Au7Si (Fm-3m)

This crystal was modelled from Ni7Si (Fm-3m) by replacing Ni by Au.

How was it computed?
GPAW relaxed the cell in PBEsol, with GPAW's PBE PAW data sets, plane waves to 600 eV, Gaussian smearing of 0.1 eV. A copy was also relaxed with the machine-learned potential PET-OMat-S and r2SCAN (VASP).

Computing times, on virtual CPUs of a shared AMD EPYC server
Method | k-points | One run
PBEsol (GPAW) | 9×9×9 | 92 s on 6 CPUs
TM (VASP) | 9×9×9 | not given
r2SCAN (VASP) | 9×9×9 | not given
PET-OMat-S | n/a | under 1 s on 1 CPU
One run is the wall time to compute the 8-atom cell from scratch, at fixed geometry with those k-points, plus any analysis of its bands, orbitals and charges, which differs between methods.

A machine-learned potential finds that this structure, once disturbed, distorts and gains at least 79 meV per atom. The density of states is a broadened average over interpolated bands, and can be 20% or more from the value at the Fermi level itself.

Where are the atoms?
The crystal is cubic (Fm-3m). Its primitive cell in extended XYZ format, in Å:
8
Lattice="4.7199 1.6687 2.8903 4.7199 -3.3375 0 4.7199 1.6687 -2.8903" pbc="T T T"
Si 7.08 0 0
Au 0 0 0
Au 2.36 0.834 1.445
Au 4.72 1.669 0
Au 4.72 -0.834 -1.445
Au 2.36 -1.669 0
Au 4.72 -0.834 1.445
Au 2.36 0.834 -1.445

What does the calculation predict?
Method | Formation energy (eV/atom) | Volume per atom (Å³) | Bulk modulus (GPa) | Density of states at E_F (states/eV per atom)
PBEsol | 0.061 | 17.07 | n/a | 0.29
PET-OMat-S | 0.084 | 17.67 | 132 | n/a
r2SCAN | 0.119 | 17.33 | n/a | 0.26

It has no band gap in PBEsol.

What is known of its stability?
At 0 K, PET-OMat-S finds it unstable, with imaginary vibration at the zone centre (down to 46i cm⁻¹). In PBEsol it is unstable against its elements.